Relaxed structures: Mg2TiGeO6

In Mg2TiGeO6, one Ti atom in 4 was replaced by Ga, In or Hf. All runs used one cell of 40 atoms, in which the atoms and the lattice relaxed.

In substituting for Ti in Mg2TiGeO6 (R3), 1 in 4, spin-polarized, relaxed in PBEsol (VASP):
{"group": "R3", "cell": {"a": 10.117, "c": 13.778}, "sites": [["Ge", "3a", 0, 0, 0.1487], ["Ge", "9b", 0.0039, 0.5002, 0.1501], ["In", "3a", 0, 0, 0.8577], ["Mg", "3a", 0, 0, 0.3589], ["Mg", "3a", 0, 0, 0.6464], ["Mg", "9b", 0.1658, 0.3354, 0.6932], ["Mg", "9b", 0.1686, 0.8313, 0.9782], ["O", "9b", 0.008, 0.6541, 0.2436], ["O", "9b", 0.0096, 0.1527, 0.2439], ["O", "9b", 0.0101, 0.1818, 0.5768], ["O", "9b", 0.0217, 0.8491, 0.0859], ["O", "9b", 0.0247, 0.3499, 0.0867], ["O", "9b", 0.1533, 0.6735, 0.0871], ["O", "9b", 0.1562, 0.4657, 0.5798], ["O", "9b", 0.1694, 0.152, 0.7504], ["Ti", "9b", 0.0005, 0.5006, 0.8537]]}

Hf substituting for Ti in Mg2TiGeO6 (R3), 1 in 4, relaxed in PBEsol (VASP):
{"group": "R3", "cell": {"a": 10.095, "c": 13.785}, "sites": [["Ge", "3a", 0, 0, 0.1486], ["Ge", "9b", 0.0044, 0.5012, 0.1492], ["Hf", "3a", 0, 0, 0.8571], ["Mg", "3a", 0, 0, 0.3587], ["Mg", "3a", 0, 0, 0.6432], ["Mg", "9b", 0.0004, 0.4993, 0.3589], ["Mg", "9b", 0.1682, 0.3371, 0.9789], ["O", "9b", 0.0075, 0.653, 0.2434], ["O", "9b", 0.0094, 0.153, 0.244], ["O", "9b", 0.0109, 0.1833, 0.5767], ["O", "9b", 0.0211, 0.8482, 0.0861], ["O", "9b", 0.0227, 0.3488, 0.087], ["O", "9b", 0.1533, 0.674, 0.0865], ["O", "9b", 0.1633, 0.474, 0.5803], ["O", "9b", 0.1642, 0.1471, 0.7526], ["Ti", "9b", 0.0003, 0.5005, 0.8538]]}
